Relaxed structures: Ti3Mo2Al2C3

One point defect at a time was put into Ti3Mo2Al2C3: Ti vacancy (site 2 of 3); Mo vacancy (site 1 of 2); O interstitial. The perfect cell has 40 atoms. Its lattice was held, and the atoms relaxed.

A neutral Ti vacancy (site 2 of 3) in Ti3Mo2Al2C3 (R3m), 40-atom cell, relaxed in r2SCAN:
{"group": "R3m", "cell": {"a": 6.074, "c": 48.054}, "sites": [["Al", "3a", 0, 0, 0.4035], ["Al", "3a", 0, 0, 0.596], ["Al", "9b", 0.0027, 0.5013, 0.4033], ["Al", "9b", 0.1675, 0.335, 0.9293], ["C", "3a", 0, 0, 0.1401], ["C", "3a", 0, 0, 0.8599], ["C", "3a", 0, 0, 0.999], ["C", "9b", 0.0002, 0.5001, 0.8604], ["C", "9b", 0.0071, 0.5035, 0.1409], ["C", "9b", 0.167, 0.3339, 0.3325], ["Mo", "3a", 0, 0, 0.2179], ["Mo", "3a", 0, 0, 0.3078], ["Mo", "9b", 0.1667, 0.3335, 0.6409], ["Mo", "9b", 0.1679, 0.3359, 0.5511], ["Ti", "3a", 0, 0, 0.5019], ["Ti", "3a", 0, 0, 0.6893], ["Ti", "9b", 0.0005, 0.5003, 0.6894], ["Ti", "9b", 0.0047, 0.5023, 0.5005], ["Ti", "9b", 0.1699, 0.3398, 0.1186]]}

A neutral Ti vacancy (site 2 of 3) in Ti3Mo2Al2C3 (R3m), 40-atom cell, relaxed in PBEsol:
{"group": "R3m", "cell": {"a": 6.042, "c": 47.768}, "sites": [["Al", "3a", 0, 0, 0.4036], ["Al", "3a", 0, 0, 0.596], ["Al", "9b", 0.0026, 0.5013, 0.4035], ["Al", "9b", 0.1674, 0.3348, 0.9292], ["C", "3a", 0, 0, 0.1403], ["C", "3a", 0, 0, 0.8598], ["C", "3a", 0, 0, 0.9991], ["C", "9b", 0.0045, 0.5022, 0.1407], ["C", "9b", 0.1667, 0.3333, 0.1935], ["C", "9b", 0.1669, 0.3339, 0.3326], ["Mo", "3a", 0, 0, 0.2177], ["Mo", "3a", 0, 0, 0.308], ["Mo", "9b", 0.1667, 0.3334, 0.6411], ["Mo", "9b", 0.1678, 0.3356, 0.5509], ["Ti", "3a", 0, 0, 0.5017], ["Ti", "3a", 0, 0, 0.6894], ["Ti", "9b", 0.0003, 0.5001, 0.6895], ["Ti", "9b", 0.0039, 0.502, 0.5005], ["Ti", "9b", 0.1698, 0.3395, 0.1186]]}

A neutral Mo vacancy (site 1 of 2) in Ti3Mo2Al2C3 (R3m), 40-atom cell, relaxed in r2SCAN:
{"group": "R3m", "cell": {"a": 6.074, "c": 48.054}, "sites": [["Al", "3a", 0, 0, 0.403], ["Al", "3a", 0, 0, 0.5969], ["Al", "9b", 0.1684, 0.3367, 0.7368], ["Al", "9b", 0.1707, 0.3414, 0.93], ["C", "3a", 0, 0, 0.1402], ["C", "3a", 0, 0, 0.8604], ["C", "3a", 0, 0, 0.9985], ["C", "9b", 0.1667, 0.3335, 0.1936], ["C", "9b", 0.1668, 0.3336, 0.4734], ["C", "9b", 0.171, 0.342, 0.3324], ["Mo", "3a", 0, 0, 0.2179], ["Mo", "9b", 0.0013, 0.5006, 0.2177], ["Mo", "9b", 0.0076, 0.5038, 0.3087], ["Ti", "3a", 0, 0, 0.5011], ["Ti", "3a", 0, 0, 0.6913], ["Ti", "3a", 0, 0, 0.7838], ["Ti", "9b", 0.0001, 0.5001, 0.7842], ["Ti", "9b", 0.0006, 0.5003, 0.5012], ["Ti", "9b", 0.1702, 0.3403, 0.0216]]}

A neutral Mo vacancy (site 1 of 2) in Ti3Mo2Al2C3 (R3m), 40-atom cell, relaxed in PBEsol:
{"group": "R3m", "cell": {"a": 6.042, "c": 47.768}, "sites": [["Al", "3a", 0, 0, 0.4031], ["Al", "3a", 0, 0, 0.5968], ["Al", "9b", 0.1679, 0.3358, 0.7368], ["Al", "9b", 0.1711, 0.3422, 0.9302], ["C", "3a", 0, 0, 0.1403], ["C", "3a", 0, 0, 0.8603], ["C", "3a", 0, 0, 0.9986], ["C", "9b", 0.1667, 0.3334, 0.1935], ["C", "9b", 0.1668, 0.3336, 0.4735], ["C", "9b", 0.1696, 0.3393, 0.3321], ["Mo", "3a", 0, 0, 0.2177], ["Mo", "9b", 0.0013, 0.5006, 0.2175], ["Mo", "9b", 0.007, 0.5035, 0.3087], ["Ti", "3a", 0, 0, 0.501], ["Ti", "3a", 0, 0, 0.6911], ["Ti", "3a", 0, 0, 0.7839], ["Ti", "9b", 0.0001, 0.5001, 0.7843], ["Ti", "9b", 0.0007, 0.5003, 0.5011], ["Ti", "9b", 0.17, 0.3401, 0.0218]]}

A neutral O interstitial in Ti3Mo2Al2C3 (R3m), 40-atom cell, relaxed in r2SCAN:
{"group": "R3m", "cell": {"a": 6.074, "c": 48.054}, "sites": [["Al", "3a", 0, 0, 0.0973], ["Al", "3a", 0, 0, 0.9047], ["Al", "9b", 0.1676, 0.3352, 0.4306], ["Al", "9b", 0.1786, 0.3572, 0.238], ["C", "3a", 0, 0, 0.3613], ["C", "3a", 0, 0, 0.5005], ["C", "3a", 0, 0, 0.6415], ["C", "9b", 0.0001, 0.5, 0.3613], ["C", "9b", 0.1677, 0.3353, 0.9746], ["C", "9b", 0.1681, 0.3362, 0.8341], ["Mo", "3a", 0, 0, 0.7186], ["Mo", "3a", 0, 0, 0.8094], ["Mo", "9b", 0.0015, 0.5008, 0.8092], ["Mo", "9b", 0.1668, 0.3336, 0.0521], ["O", "3a", 0, 0, 0.238], ["Ti", "3a", 0, 0, 0.0023], ["Ti", "3a", 0, 0, 0.1922], ["Ti", "3a", 0, 0, 0.2839], ["Ti", "9b", 0.0002, 0.5001, 0.2856], ["Ti", "9b", 0.0002, 0.5001, 0.1907], ["Ti", "9b", 0.0013, 0.5007, 0.0021]]}

A neutral O interstitial in Ti3Mo2Al2C3 (R3m), 40-atom cell, relaxed in PBEsol:
{"group": "R3m", "cell": {"a": 6.042, "c": 47.768}, "sites": [["Al", "3a", 0, 0, 0.0973], ["Al", "3a", 0, 0, 0.9048], ["Al", "9b", 0.1674, 0.3348, 0.4306], ["Al", "9b", 0.1797, 0.3594, 0.238], ["C", "3a", 0, 0, 0.3612], ["C", "3a", 0, 0, 0.5005], ["C", "3a", 0, 0, 0.6416], ["C", "9b", 0.0001, 0.5001, 0.3612], ["C", "9b", 0.1677, 0.3353, 0.9746], ["C", "9b", 0.1681, 0.3363, 0.8342], ["Mo", "3a", 0, 0, 0.7184], ["Mo", "3a", 0, 0, 0.8096], ["Mo", "9b", 0.0014, 0.5007, 0.8094], ["Mo", "9b", 0.1668, 0.3336, 0.0519], ["O", "3a", 0, 0, 0.238], ["Ti", "3a", 0, 0, 0.0022], ["Ti", "3a", 0, 0, 0.1924], ["Ti", "3a", 0, 0, 0.2838], ["Ti", "9b", 0.0001, 0.5, 0.1907], ["Ti", "9b", 0.0014, 0.5007, 0.002], ["Ti", "9b", 0.1667, 0.3334, 0.619]]}
